Orthorhombic ZrTaW from first principles

This crystal was derived from TiTaW (Imma; itself made from TaV2 by substitution) by replacing Ti by Zr.

PBEsol: plane-wave DFT, gave the structure
PET-OMAD-S: machine-learned potential, relaxed for itself
r2SCAN: meta-GGA DFT, relaxed for itself

Computing times, on virtual CPUs of a shared Intel Xeon (Granite Rapids) server
Method | k-points | One run
PBEsol | 9×9×9 | 87 s on 1 CPU
r2SCAN | 9×9×9 | 2.4 min on 1 CPU
PET-OMAD-S | n/a | under 1 s on 1 CPU
One run is the wall time to compute the 6-atom cell from scratch, at fixed geometry with those k-points, plus any analysis of its bands, orbitals and charges, which differs between methods.

The density of states is a broadened average over interpolated bands, and can be 20% or more from the value at the Fermi level itself.

The crystal is orthorhombic (Imma). Its primitive cell in extended XYZ format, in Å:
6
Lattice="-3.8183 -2.7728 2.6321 -3.8183 2.7728 -2.6321 3.8183 -2.7728 -2.6321" pbc="T T T"
Zr 0 0 -2.632
Zr -3.818 0 0
Ta -2.876 1.386 -2.632
Ta -0.942 -4.159 0
W -1.909 -1.386 1.316
W -1.909 -1.386 -1.316

Property | Method and value
Formation energy (eV/atom) | PBEsol gives 0.292, PET-OMAD-S gives 0.328, r2SCAN gives 0.319
Volume per atom (Å³) | PBEsol gives 18.58, PET-OMAD-S gives 18.53, r2SCAN gives 19.00
Bulk modulus (GPa) | PET-OMAD-S gives 175
Density of states within 0.4 eV of E_F (states/eV per atom) | PBEsol gives 0.73, r2SCAN gives 0.69

It has no band gap in PBEsol, and the states at the Fermi level are mainly Zr d, Ta d and W d.

At 0 K, PBEsol finds no imaginary vibration at the zone centre. In PBEsol it is unstable against its elements.